Relaxed structures: RuAl2

In RuAl2, one Al atom in 16 was replaced by Mg or Bi. All runs used one cell of 24 atoms, in which the atoms and the lattice relaxed.

Mg substituting for Al in RuAl2 (Fddd), 1 in 16, relaxed in r2SCAN:
24
Lattice="-4.7187 3.9901 4.4362 -4.7187 -3.9901 4.4362 4.7042 -3.9901 4.4206" pbc="T T T"
Al -1.196 -0.627 2.24
Ru 2.355 -3.993 4.427
Al -0.007 -2.636 4.428
Al -2.363 1.354 4.432
Al -2.361 -1.392 4.455
Ru -0.042 -0.009 4.472
Al -4.698 2.641 4.456
Ru 1.167 -5.976 6.641
Al -1.174 -4.617 6.621
Mg -3.544 -3.352 6.648
Al 1.167 -3.354 6.641
Ru -5.957 -1.981 6.632
Al -3.544 -0.606 6.648
Al -1.191 0.627 6.645
Ru -3.544 1.951 6.648
Ru -1.132 -1.981 6.665
Al -5.898 0.627 6.652
Al -0.026 -6.598 8.838
Al -2.391 -5.339 8.841
Al -4.728 -1.392 8.842
Ru -7.047 -0.009 8.825
Ru -0.021 -3.993 8.854
Al -2.358 -2.607 8.879
Al -3.552 -4.622 11.077

Mg substituting for Al in RuAl2 (Fddd), 1 in 16, relaxed in PBEsol:
24
Lattice="-4.7124 3.9875 4.4307 -4.7124 -3.9875 4.4307 4.697 -3.9875 4.4142" pbc="T T T"
Al -1.191 -0.624 2.237
Ru 2.352 -3.989 4.422
Al -0.007 -2.634 4.422
Al -2.358 -1.392 4.448
Al -2.36 1.353 4.427
Ru -0.043 -0.01 4.467
Al -4.691 2.64 4.451
Ru 1.165 -5.973 6.632
Al -1.176 -4.612 6.612
Mg -3.54 -3.351 6.64
Al 1.165 -3.354 6.632
Ru -5.949 -1.979 6.624
Al -3.54 -0.609 6.64
Al -5.89 0.628 6.642
Al -1.19 0.628 6.638
Ru -3.54 1.948 6.64
Ru -1.131 -1.979 6.656
Al -0.027 -6.592 8.829
Al -2.389 -5.335 8.829
Ru -0.023 -3.989 8.842
Al -4.722 -1.392 8.831
Ru -7.037 -0.01 8.813
Al -2.356 -2.605 8.865
Al -3.548 -4.618 11.062

Mg substituting for Al in RuAl2 (Fddd), 1 in 16, relaxed in r2SCAN+SOC:
24
Lattice="-4.7196 3.9896 4.4376 -4.7196 -3.9896 4.4376 4.7035 -3.9896 4.4203" pbc="T T T"
Al -1.196 -0.629 2.24
Ru 2.355 -3.991 4.428
Al -0.008 -2.634 4.429
Al -2.364 1.355 4.433
Al -2.362 -1.39 4.456
Ru -0.043 -0.008 4.472
Al -4.699 2.642 4.457
Ru 1.166 -5.976 6.641
Al -1.176 -4.619 6.622
Mg -3.546 -3.353 6.65
Al 1.166 -3.355 6.641
Ru -5.958 -1.98 6.634
Al -3.546 -0.608 6.65
Al -1.192 0.626 6.646
Ru -3.546 1.95 6.65
Ru -1.134 -1.98 6.665
Al -5.899 0.626 6.654
Al -0.028 -6.596 8.84
Al -2.393 -5.337 8.843
Al -4.73 -1.39 8.844
Ru -7.049 -0.008 8.828
Ru -0.023 -3.991 8.855
Al -2.36 -2.606 8.88
Al -3.554 -4.623 11.079

Bi substituting for Al in RuAl2 (Fddd), 1 in 16, relaxed in r2SCAN:
24
Lattice="-4.7797 4.054 4.4595 -4.7797 -4.054 4.4595 4.7505 -4.054 4.4282" pbc="T T T"
Al -1.285 -0.722 2.222
Al -0.015 -2.669 4.439
Ru 2.373 -4.049 4.45
Al -2.389 -1.375 4.455
Ru -0.078 -0.046 4.493
Al -2.397 1.385 4.456
Al -4.753 2.678 4.452
Ru 1.169 -6.077 6.662
Al -1.126 -4.776 6.673
Bi -3.596 -3.368 6.677
Al 1.169 -3.39 6.662
Ru -6.062 -2.015 6.669
Ru -1.129 -2.015 6.686
Al -3.596 -0.528 6.677
Al -5.973 0.594 6.702
Al -1.218 0.594 6.653
Ru -3.596 1.976 6.677
Al -0.107 -6.652 8.792
Al -2.438 -5.43 8.903
Ru -0.034 -4.049 8.874
Al -4.802 -1.375 8.9
Ru -7.113 -0.046 8.862
Al -2.334 -2.598 8.991
Al -3.61 -4.694 11.121

Bi substituting for Al in RuAl2 (Fddd), 1 in 16, relaxed in PBEsol:
24
Lattice="-4.7728 4.0492 4.4517 -4.7728 -4.0492 4.4517 4.7452 -4.0492 4.4222" pbc="T T T"
Al -1.283 -0.716 2.221
Ru 2.372 -4.043 4.443
Al -0.014 -2.668 4.432
Al -2.387 -1.38 4.449
Al -2.393 1.382 4.449
Al -4.745 2.677 4.446
Ru -0.078 -0.045 4.487
Al -1.216 0.594 6.644
Ru 1.169 -6.071 6.652
Al -1.124 -4.765 6.661
Bi -3.59 -3.366 6.666
Al 1.169 -3.386 6.652
Ru -6.053 -2.015 6.658
Ru -1.127 -2.015 6.675
Al -3.59 -0.531 6.666
Al -5.964 0.594 6.689
Ru -3.59 1.976 6.666
Al -0.106 -6.642 8.78
Ru -7.102 -0.045 8.846
Al -2.435 -5.421 8.887
Ru -0.034 -4.043 8.861
Al -4.793 -1.38 8.884
Al -2.329 -2.593 8.975
Al -3.604 -4.687 11.103

Bi substituting for Al in RuAl2 (Fddd), 1 in 16, relaxed in r2SCAN+SOC:
24
Lattice="-4.7749 4.0532 4.4581 -4.7749 -4.0532 4.4581 4.7509 -4.0532 4.4324" pbc="T T T"
Al -1.283 -0.718 2.222
Ru 2.376 -4.05 4.449
Al -0.014 -2.67 4.443
Al -4.749 2.674 4.448
Al -2.384 -1.375 4.454
Ru -0.07 -0.049 4.496
Al -2.392 1.383 4.454
Ru 1.173 -6.074 6.665
Al -1.123 -4.771 6.675
Bi -3.59 -3.364 6.678
Al 1.173 -3.388 6.665
Ru -6.054 -2.012 6.662
Ru -1.126 -2.012 6.693
Al -3.59 -0.528 6.678
Al -5.967 0.597 6.703
Al -1.213 0.597 6.652
Ru -3.59 1.978 6.678
Al -0.099 -6.655 8.794
Al -2.431 -5.432 8.907
Ru -0.03 -4.05 8.88
Al -4.797 -1.375 8.901
Ru -7.11 -0.049 8.859
Al -2.331 -2.602 8.994
Al -3.602 -4.692 11.123
